Relaxed structures: Sn3Si5Ge8

In Sn3Si5Ge8, one Si atom in 10 (site 3 of 4) was replaced by V, Ga or Sb. All runs used one cell of 32 atoms, in which the atoms and the lattice relaxed.

V substituting for Si (site 3 of 4) in Sn3Si5Ge8 (Pmm2), 1 in 10, spin-polarized, relaxed in PBE (GPAW):
32
Lattice="8.2247 0 0 0 -8.179 0 -4.1124 0 -11.8354" pbc="T T T"
Sn -4.077 -6.213 -11.759
Sn -0.035 -6.213 -11.759
Sn -4.077 -1.966 -11.759
Sn -0.035 -1.966 -11.759
Ge 2.056 -6.169 -10.134
Ge -2.056 -6.137 -10.055
Ge -2.056 -2.042 -10.055
Ge 2.056 -2.01 -10.134
Si 2.056 -4.089 -8.805
Si -2.056 -4.089 -8.698
Si -2.056 0 -8.71
Si 2.056 0 -8.745
Ge 0.041 -4.089 -7.36
Ge 4.072 -4.089 -7.36
Ge 0.014 0 -7.377
Ge 4.099 0 -7.377
Si 0.012 -6.152 -5.992
Si 4.1 -6.152 -5.992
Si 0.012 -2.027 -5.992
Si 4.1 -2.027 -5.992
Ge 6.169 -6.287 -4.663
Ge 6.169 -1.892 -4.663
Ge 2.056 -6.252 -4.602
Ge 2.056 -1.927 -4.602
Sn 2.056 -4.089 -3.063
Sn 6.169 -4.089 -3.14
Si 2.056 0 -3.077
V 6.169 0 -3.067
Ge 0.022 0 -1.722
Ge 4.09 0 -1.722
Ge -0.024 -4.089 -1.45
Ge 4.137 -4.089 -1.45

Ga substituting for Si (site 3 of 4) in Sn3Si5Ge8 (Pmm2), 1 in 10, relaxed in PBE (GPAW):
32
Lattice="8.2495 0 0 0 -8.1913 0 -4.1248 0 -11.7727" pbc="T T T"
Sn -4.095 -6.218 -11.701
Sn -0.03 -6.218 -11.701
Sn -4.095 -1.974 -11.701
Sn -0.03 -1.974 -11.701
Ge 2.062 -6.173 -10.09
Ge 2.062 -2.019 -10.09
Ge -2.062 -6.144 -10.022
Ge -2.062 -2.047 -10.022
Si -2.062 -4.096 -8.658
Si 2.062 -4.096 -8.746
Si -2.062 0 -8.681
Si 2.062 0 -8.709
Ge 0.031 -4.096 -7.318
Ge 4.094 -4.096 -7.318
Ge 0.009 0 -7.346
Ge 4.116 0 -7.346
Si 0.01 -6.167 -5.953
Si 4.115 -6.167 -5.953
Si 0.01 -2.025 -5.953
Si 4.115 -2.025 -5.953
Ge 2.062 -6.263 -4.572
Ge 6.187 -6.256 -4.631
Ge 2.062 -1.928 -4.572
Ge 6.187 -1.936 -4.631
Sn 2.062 -4.096 -3.058
Sn 6.187 -4.096 -3.073
Si 2.062 0 -3.061
Ga 6.187 0 -3.036
Ge 0.032 0 -1.701
Ge 4.093 0 -1.701
Ge -0.006 -4.096 -1.456
Ge 4.131 -4.096 -1.456

Sb substituting for Si (site 3 of 4) in Sn3Si5Ge8 (Pmm2), 1 in 10, relaxed in PBE (GPAW):
32
Lattice="8.3567 0 0 0 -8.3079 0 -4.1783 0 -11.7138" pbc="T T T"
Sn -0.024 -6.251 -11.605
Sn 4.202 -6.251 -11.605
Sn -0.024 -2.057 -11.605
Sn 4.202 -2.057 -11.605
Ge 2.089 -6.262 -10.014
Ge -2.089 -6.226 -9.958
Ge -2.089 -2.082 -9.958
Ge 2.089 -2.045 -10.014
Si 2.089 -4.154 -8.692
Si 2.089 0 -8.659
Si -2.089 -4.154 -8.599
Si -2.089 0 -8.648
Ge 0.031 -4.154 -7.288
Ge 4.147 -4.154 -7.288
Ge 0.004 0 -7.33
Ge 4.174 0 -7.33
Si 0.039 -6.261 -5.957
Si 4.139 -6.261 -5.957
Si 0.039 -2.047 -5.957
Si 4.139 -2.047 -5.957
Ge 6.268 -6.201 -4.703
Ge 6.268 -2.107 -4.703
Ge 2.089 -6.332 -4.567
Ge 2.089 -1.976 -4.567
Si 2.089 0 -3.115
Sb 6.268 0 -3.05
Sn 2.089 -4.154 -3.047
Sn 6.268 -4.154 -3.022
Ge 0.191 0 -1.567
Ge 3.988 0 -1.567
Ge 0.011 -4.154 -1.456
Ge 4.168 -4.154 -1.456
